MgSnZn2O4 (Imm2)

The starting structure is that of SnO (P4/nmm), with 1/2 of the Sn replaced by Zn and 1/4 of the Sn replaced by Mg in one ordered arrangement.

How was it computed?
VASP relaxed the cell in rev-vdW-DF2, with PBE PAW potentials (O, Mg, Zn, Sn_d), a 520 eV cutoff, Gaussian smearing of 0.1 eV. That geometry also served for the hybrid HSE06+D3(BJ) (VASP). A copy was also relaxed with the machine-learned potential SevenNet-0+D3(BJ).

Computing times, on virtual CPUs of a shared Intel Xeon server
Method | k-points | One run
rev-vdW-DF2 (VASP) | 9×9×9 | 2 min on 6 CPUs
r2SCAN+D3(BJ) (VASP) | 9×9×9 | 9.8 min on 6 CPUs
mBEEF (VASP) | 9×9×9 | 19 min on 4 CPUs
HSE06+D3(BJ) (VASP) | 3×3×3 | 3.9 min on 8 CPUs
SevenNet-0+D3(BJ) | n/a | under 1 s on 1 CPU
One run is the wall time to compute the 8-atom cell from scratch, at fixed geometry with those k-points, plus any analysis of its bands, orbitals and charges, which differs between methods. Semilocal runs correct the energies, forces and stresses of HSE06+D3(BJ) (VASP) for a coarse k-mesh, and a single run's time leaves them out.

A machine-learned potential finds that this structure, once disturbed, distorts and gains at least 177 meV per atom. The HSE06+D3(BJ) k-mesh is coarse, which can put its gap about 0.1 eV off.

Where are the atoms?
data_MgSnZn2O4
_symmetry_space_group_name_H-M 'Imm2'
_symmetry_Int_Tables_number 44
_cell_length_a 5.595
_cell_length_b 5.596
_cell_length_c 8.443
_cell_angle_alpha 90
_cell_angle_beta 90
_cell_angle_gamma 90
loop_
_atom_site_label
_atom_site_fract_x
_atom_site_fract_y
_atom_site_fract_z
O1 0.2532 0.2453 0.2582
Mg1 0 0 0.3019
Zn1 0 0 0.8
Zn2 0 0.5 0.2336
Sn1 0.5 0 0.1314

What does the calculation predict?
Method | Band gap (eV) | Formation energy (eV/atom) | Volume per atom (Å³)
rev-vdW-DF2 | 1.79 | −1.545 | 16.52
HSE06+D3(BJ) | 2.72 | n/a | n/a
SevenNet-0+D3(BJ) | n/a | −1.453 | 15.04

In rev-vdW-DF2 the gap is indirect; the valence edge is mainly O p and Sn s. The hybrid M06-SX in the program VASP has no result, as it failed a test of convergence.

What is known of its stability?
At 0 K, SevenNet-0+D3(BJ) finds it unstable, with imaginary vibration at the zone centre (down to 67i cm⁻¹).